Relaxed structures: InSe

Biaxial strain was applied to InSe in the (0001) plane. Positive strain is tensile. The atoms and the rest of the lattice relaxed, so that the only stress is the imposed one.

InSe (P63/mmc), relaxed in PBE+D3(BJ) (Quantum ESPRESSO):
{"group": "P6_3/mmc", "cell": {"a": 4.027, "c": 16.737}, "sites": [["In", "4f", "1/3", "2/3", 0.1666], ["Se", "4f", "1/3", "2/3", 0.5896]]}

InSe (P63/mmc), +0.5% biaxial strain in the (0001) plane, relaxed in PBE+D3(BJ) (Quantum ESPRESSO):
{"group": "P6_3/mmc", "cell": {"a": 4.047, "c": 16.68}, "sites": [["In", "4f", "1/3", "2/3", 0.1663], ["Se", "4f", "1/3", "2/3", 0.5898]]}

InSe (P63/mmc), +1% biaxial strain in the (0001) plane, relaxed in PBE+D3(BJ) (Quantum ESPRESSO):
{"group": "P6_3/mmc", "cell": {"a": 4.067, "c": 16.622}, "sites": [["In", "4f", "1/3", "2/3", 0.166], ["Se", "4f", "1/3", "2/3", 0.5898]]}

InSe (P63/mmc), +1.5% biaxial strain in the (0001) plane, relaxed in PBE+D3(BJ) (Quantum ESPRESSO):
{"group": "P6_3/mmc", "cell": {"a": 4.088, "c": 16.563}, "sites": [["In", "4f", "1/3", "2/3", 0.1656], ["Se", "4f", "1/3", "2/3", 0.5899]]}

InSe (P63/mmc), +1.5% biaxial strain in the (0001) plane, other dimensions held, relaxed in PBE+D3(BJ) (Quantum ESPRESSO):
{"group": "P6_3/mmc", "cell": {"a": 4.088, "c": 16.737}, "sites": [["In", "4f", "1/3", "2/3", 0.1663], ["Se", "4f", "1/3", "2/3", 0.5912]]}
